Magnetic moments of Ni2Ga3Ge (Fd-3m)

The starting structure is that of Fe2Al3Si (Fd-3m), with Fe replaced by Ni, Al replaced by Ga, and Si replaced by Ge.

Method
VASP relaxed the atoms and the lattice in PBE, with PBE PAW potentials (Ni_pv, Ga_d, Ge_d), a 520 eV cutoff, Gaussian smearing of 0.1 eV and 4×4×4 k-points along the computed cell's own vectors. The spins are collinear and spin–orbit coupling is left out, so no moment has an orbital part. An atom's moment is the part within a sphere round it, so the atoms' moments needn't add up to the cell's.

Computing times, on virtual CPUs of a shared server
Method | k-points | Work | Runs | Total CPU time
PBE (VASP) | 4×4×4 | 1 cell of 24 atoms, relaxed | 4 | 2.6 h
A total includes any relaxation, mostly from another method's geometry, and further runs for band edges, spin states, other properties or references, whose cells and meshes can differ.

The PBE formation energy is against the pure elements, each relaxed by the same method, and has no fitted corrections. In a test on known compounds, such values lay typically 0.05 eV per atom from measured enthalpies, and over 0.18 in one case of ten. It doesn't show whether the crystal is stable against other compounds.

Structure
The crystal is cubic (Fd-3m). Its 24-atom cell in extended XYZ format, in Å:
24
Lattice="0 5.6188 5.6188 5.6188 0 5.6188 5.6188 5.6188 0" pbc="T T T"
Ni 10.143 6.713 6.713
Ni 6.713 10.143 6.713
Ni 6.713 6.713 10.143
Ni 10.143 10.143 10.143
Ni 3.904 7.334 7.334
Ni 7.334 3.904 7.334
Ni 7.334 7.334 3.904
Ni 3.904 3.904 3.904
Ga 5.619 5.619 3.435
Ga 5.619 5.619 7.802
Ga 5.619 3.435 5.619
Ga 5.619 7.802 5.619
Ga 3.435 5.619 5.619
Ga 7.802 5.619 5.619
Ga 8.428 8.428 10.612
Ga 8.428 8.428 6.244
Ga 8.428 10.612 8.428
Ga 8.428 6.244 8.428
Ga 10.612 8.428 8.428
Ga 6.244 8.428 8.428
Ge 1.405 4.214 4.214
Ge 4.214 1.405 4.214
Ge 4.214 4.214 1.405
Ge 1.405 1.405 1.405

Spin moments in μB, in the same order of atoms:
PBE: 0.00 0.00 0.00 0.00 0.00 0.00 0.00 0.00 0.00 0.00 0.00 0.00 0.00 0.00 0.00 0.00 0.00 0.00 0.00 0.00 0.00 0.00 0.00 0.00

Results
Net spin moment of the 24-atom cell: PBE gives 0.00 μB
Formation energy: PBE gives −0.130 eV/atom
Volume: PBE gives 14.78 Å³ per atom

In PBE the state given has no atom with a moment of 0.1 μB or more, and no gap or one of under 0.1 eV. Its spins started with sizes of 1.5 μB on Ni. The crystal was first relaxed from a start with parallel spins, and two other patterns of signs were then tried at that geometry. Both ended with much the same moments as the first. An order that wasn't tried may lie lower. The relaxation kept the symmetry of the atoms and their starting spins. Any distortions of under 0.02 Å were then averaged out.